Relaxed structures: Ti2MnFeRh2Al2

One point defect at a time was put into Ti2MnFeRh2Al2: Mn-on-Ti antisite; Mn vacancy; Mn-on-Rh antisite (site 1 of 2). The perfect cell has 32 atoms. Its lattice was held, and the atoms relaxed.

Ti2MnFeRh2Al2 (P-4m2), spin-polarized, relaxed in PBEsol:
{"group": "P-4m2", "cell": {"a": 4.19, "c": 5.913}, "sites": [["Al", "2g", 0, 0.5, 0.7485], ["Fe", "1c", 0.5, 0.5, 0.5], ["Mn", "1a", 0, 0, 0], ["Rh", "1b", 0.5, 0.5, 0], ["Rh", "1d", 0, 0, 0.5], ["Ti", "2g", 0, 0.5, 0.2502]]}

A neutral Mn vacancy in Ti2MnFeRh2Al2 (P-4m2), 32-atom cell, spin-polarized, relaxed in PBEsol:
{"group": "I-4m2", "cell": {"a": 8.379, "c": 11.826}, "sites": [["Al", "8i", 0, 0.2465, 0.1239], ["Al", "8i", 0, 0.2546, 0.6277], ["Fe", "8h", 0.2498, 0.2502, 0.75], ["Mn", "2b", 0, 0, 0.5], ["Mn", "4f", 0, 0.5, 0.5001], ["Rh", "2c", 0, 0.5, 0.25], ["Rh", "2d", 0, 0.5, 0.75], ["Rh", "4e", 0, 0, 0.2537], ["Rh", "8g", 0.2466, 0.2466, 0.5], ["Ti", "8i", 0, 0.2472, 0.8781], ["Ti", "8i", 0, 0.256, 0.3735]]}

A neutral Mn-on-Rh antisite (site 1 of 2) in Ti2MnFeRh2Al2 (P-4m2), 32-atom cell, spin-polarized, relaxed in PBEsol:
{"group": "I-4m2", "cell": {"a": 8.379, "c": 11.826}, "sites": [["Al", "8i", 0, 0.2473, 0.875], ["Al", "8i", 0, 0.25, 0.3747], ["Fe", "2c", 0, 0.5, 0.25], ["Fe", "2d", 0, 0.5, 0.75], ["Fe", "4e", 0, 0, 0.2496], ["Mn", "2a", 0, 0, 0], ["Mn", "8g", 0.2467, 0.2467, 0], ["Rh", "2b", 0, 0, 0.5], ["Rh", "4f", 0, 0.5, 0.5001], ["Rh", "8h", 0.2498, 0.2502, 0.75], ["Ti", "8i", 0, 0.2469, 0.1245], ["Ti", "8i", 0, 0.2507, 0.6255]]}
